TiHfNi (Fmmm)

TiHfNi was derived from TiTaNi (Fmmm) by replacing Ta by Hf.

Method
r2SCAN: meta-GGA DFT, gave the structure
PBEsol: plane-wave DFT, relaxed for itself

Computing times, on virtual CPUs of a shared AMD EPYC server
Method | k-points | One run
r2SCAN | 10×10×10 | 1.8 min on 1 CPU
PBEsol | 10×10×10 | 65 s on 1 CPU
HSE06 | 8×8×8 | 50 s on 8 CPUs
HSE12+SOC | 8×8×8 | 3.8 min on 16 CPUs
One run is the wall time to compute the 6-atom cell from scratch, at fixed geometry with those k-points, plus any analysis of its bands, orbitals and charges, which differs between methods.

The properties listed below are for a state with no moment on Ni. The plasma energy is the unscreened one, from the bands' slopes on the Fermi surface, which was sampled on a fine grid of its own, and not on the k-mesh. It is not the plasmon's energy, which is shifted by transitions between bands. Among metals that have been measured, Drude fits to optical data mostly come within 10% of such values for simple and noble metals. They are up to about 40% lower for transition metals and their compounds, and lower still for strongly correlated ones. The mean over directions is a root mean square. Spin-orbit coupling can matter with Hf: in tests on metals with 5d elements, it lowered the plasma energy by 5% typically and 17% at most. The resistivity is only the part that phonons cause in a perfect, ordered crystal, by the Boltzmann equation with harmonic phonons and no thermal expansion. In tests, half of 74 compounds measured 1.1 to 2 times r2SCAN's value, or 1.2 to 2.1 times PBEsol's, in part from their defects. A quarter measured more, carbides often several times as much, and a few about a third less than was computed. Spin-orbit coupling is left out, and can matter with Hf: in tests with Ta, W, Re, Ir and Pt, leaving it out put the resistivity 4 to 36% low. With a mean free path under about 3 nm a real metal's resistivity begins to saturate. That is left out, and may be why PBEsol puts titanium's and vanadium's about 25% high. The mean over directions is the inverse of the mean conductivity, and is near a polycrystal's value.

Structure
The crystal is orthorhombic (Fmmm). Its primitive cell in extended XYZ format, in Å:
6
Lattice="0 4.2448 4.5297 2.5247 0 4.5297 2.5247 4.2448 0" pbc="T T T"
Ti 2.525 4.245 1.426
Ti 2.525 4.245 7.634
Ni 1.262 2.122 2.265
Ni 3.787 6.367 6.795
Hf 2.525 2.827 4.53
Hf 2.525 5.663 4.53

Properties
Method | Formation energy (eV/atom) | Volume per atom (Å³) | Resistivity from phonons at 300 K (mean over directions), in μΩ cm | Drude plasma energy (mean over directions), in eV
r2SCAN | −0.267 | 16.18 | n/a | 2.58
PBEsol | −0.293 | 15.82 | 103.4 | 2.58

It has no band gap in r2SCAN, and the states at the Fermi level are mainly Ti d and Hf d. It has none in HSE06 or HSE12+SOC either. The machine-learned potential SevenNet-l3i5 has no result, as it relaxes the crystal to another structure.

Stability
At 0 K, PBEsol finds no imaginary vibration in a supercell of 384 atoms.